MgPb2S2Se (I4mm)

The starting structure is that of PbS (Fm-3m), with 1/3 of the S replaced by Se and 1/3 of the Pb replaced by Mg in one ordered arrangement.

How was it computed?
Structure relaxed by r2SCAN in the program VASP. Also run on that structure: the hybrid HSE06 (VASP). Relaxed separately: PBEsol (VASP).

Computing times, on virtual CPUs of a shared AMD EPYC server
Method | k-points | One run
r2SCAN (VASP) | 9×9×9 | not given
r2SCAN (GPAW) | 9×9×9 | 18 min on 8 CPUs
PBEsol (VASP) | 9×9×9 | not given
SCAN (VASP) | 9×9×9 | not given
M06-2X (VASP) | 5×5×5 | not given
HSE06 (VASP) | 8×8×8 | not given
One run is the wall time to compute the 6-atom cell from scratch, at fixed geometry with those k-points, plus any analysis of its bands, orbitals and charges, which differs between methods. HSE06 (VASP) takes its exact exchange from every second k-point along each axis.

A machine-learned potential finds that this structure, once disturbed, distorts and gains at least 30 meV per atom. Spin-orbit coupling is left out of the properties listed below, though the crystal holds Pb. The formation energy's elemental references include the S8 molecule.

Where are the atoms?
{"space_group": "I4mm (No. 107)", "abc_angstrom": [4.19, 4.19, 17.369], "angles": [90, 90, 90], "sites": [["Mg", "2a", 0, 0, 0.3295], ["S", "2a", 0, 0, 0.1868], ["S", "2a", 0, 0, 0.8333], ["Se", "2a", 0, 0, 0.4804], ["Pb", "2a", 0, 0, 0.9941], ["Pb", "2a", 0, 0, 0.6759]]}

What is known of its stability?
At 0 K, the machine-learned potential PET-OMAD-S finds it unstable, with imaginary vibration at the zone centre (down to 115i cm⁻¹).

What does the calculation predict?
Method | Band gap (eV) | Formation energy (eV/atom) | Volume per atom (Å³) | Harmonic-mean electron mass (m_e)
r2SCAN | 1.32 | −0.901 | 25.41 | n/a
HSE06 | 1.54 | n/a | n/a | n/a
PBEsol | 0.80 | −0.754 | 24.54 | 0.168

In r2SCAN the gap is direct; the valence edge is mainly Se p and Pb s; the conduction edge is mainly Pb p. M06-2X typically makes a semiconductor's gap 2.3 eV too wide. The hybrid M06-2X in the program VASP disagrees on the band gap, giving 3.68 eV. Local-orbital LDA in the program SIESTA disagrees on the harmonic-mean electron mass, giving 0.263 m_e.